Relaxed structures: MoZnInF6

One point defect at a time was put into MoZnInF6: Zn interstitial; In interstitial; H interstitial. The perfect cell has 27 atoms. Its lattice was held, and the atoms relaxed.

A neutral Zn interstitial in MoZnInF6 (P312), 27-atom cell, spin-polarized, relaxed in PBEsol:
{"group": "R32", "cell": {"a": 9.523, "c": 17.394}, "sites": [["F", "18f", 0.0812, 0.8759, 0.9349], ["F", "18f", 0.0826, 0.8635, 0.2628], ["F", "18f", 0.1053, 0.2134, 0.6217], ["In", "9e", 0, 0.3268, 0.5], ["Mo", "9d", 0, 0.6711, 0], ["Zn", "3a", 0, 0, 0], ["Zn", "3b", 0, 0, 0.5], ["Zn", "6c", 0, 0, 0.3156]]}

A neutral Zn interstitial in MoZnInF6 (P312), 27-atom cell, spin-polarized, relaxed in r2SCAN:
{"group": "R32", "cell": {"a": 9.507, "c": 17.666}, "sites": [["F", "18f", 0.0799, 0.876, 0.4354], ["F", "18f", 0.083, 0.864, 0.7624], ["F", "18f", 0.1025, 0.2111, 0.1233], ["In", "9d", 0, 0.3267, 0], ["Mo", "9e", 0, 0.6706, 0.5], ["Zn", "3a", 0, 0, 0], ["Zn", "3b", 0, 0, 0.5], ["Zn", "6c", 0, 0, 0.1862]]}

A neutral In interstitial in MoZnInF6 (P312), 27-atom cell, spin-polarized, relaxed in PBEsol:
28
Lattice="-2.7491 4.7616 5.7981 -2.7491 -4.7616 5.7981 5.4982 0 5.7981" pbc="T T T"
Zn -0.083 0.133 0.566
F 0.569 -1.445 4.763
F -1.775 0.357 4.762
F 0.958 1.486 4.763
F -1.988 -3.139 5.166
F 3.702 0.119 5.166
F -1.963 3.418 5.166
Mo -0.083 -3.017 5.898
Zn -0.083 0.132 5.898
F -0.735 -1.445 7.032
F 1.61 0.357 7.033
F -1.124 1.486 7.032
F -0.996 -4.372 7.169
In -2.777 -1.486 8.797
In 2.666 -1.391 8.797
In -0.138 3.276 8.797
F 0.613 -1.587 10.424
F -1.919 0.39 10.424
F 1.058 1.594 10.423
Zn -0.083 0.133 11.229
Mo -0.104 -3.054 11.696
Mo 2.688 1.707 11.695
F -0.951 -1.344 12.428
F 1.63 0.119 12.427
F -0.927 1.623 12.428
F 1.525 -3.167 12.968
F 1.971 3.175 12.967
In -0.083 0.132 14.595

A neutral H interstitial in MoZnInF6 (P312), 27-atom cell, spin-polarized, relaxed in PBEsol:
28
Lattice="-2.7491 4.7616 5.7981 -2.7491 -4.7616 5.7981 5.4982 0 5.7981" pbc="T T T"
F -1.734 -3.258 4.6
F 0.758 -1.47 4.621
F -1.7 0.256 4.651
F -2.06 3.281 4.67
F 1.165 1.593 4.813
F 3.606 0.406 4.864
Mo 0.015 -3.078 5.674
Zn 0.018 0.089 5.726
F -0.73 -1.51 6.776
F 1.717 0.22 6.819
F -1.006 1.551 6.772
F 2.552 2.257 7.939
In -2.794 -1.491 8.636
In 2.769 -1.53 8.625
In 0.128 3.229 8.675
F -1.713 0.34 10.314
F 0.91 -1.697 10.535
F 0.976 1.426 10.458
Zn 2.743 -4.658 11.516
Zn -0.033 -0.016 11.496
Mo 2.733 1.658 11.514
Mo -0.014 -2.932 11.849
H -0.916 -1.373 12.029
F -3.722 0.232 12.53
F 1.878 -3.212 12.623
F 1.734 0.2 12.57
F -1.006 1.476 12.56
F 1.975 3.25 12.564

A neutral H interstitial in MoZnInF6 (P312), 27-atom cell, spin-polarized, relaxed in r2SCAN:
28
Lattice="-2.7445 4.7536 5.8888 -2.7445 -4.7536 5.8888 5.4889 0 5.8888" pbc="T T T"
F -1.742 -3.254 4.666
F 0.765 -1.453 4.704
F -1.688 0.252 4.728
F -2.067 3.282 4.732
F 1.151 1.583 4.924
F 3.607 0.408 4.952
Mo 0.013 -3.076 5.75
Zn 0.016 0.09 5.82
F -0.739 -1.504 6.855
F 1.708 0.208 6.926
F -1.005 1.531 6.879
F 2.57 2.239 8.074
In -2.81 -1.507 8.757
In 2.759 -1.525 8.771
In 0.139 3.234 8.848
F -1.686 0.329 10.479
F 0.971 1.44 10.607
F 0.915 -1.659 10.759
Zn 2.734 -4.65 11.681
Zn -0.032 0 11.652
Mo 2.728 1.657 11.691
Mo -0.018 -2.929 12.058
H -0.898 -1.383 12.24
F -3.728 0.217 12.689
F -0.991 1.464 12.73
F 1.966 3.258 12.744
F 1.89 -3.206 12.804
F 1.704 0.202 12.755
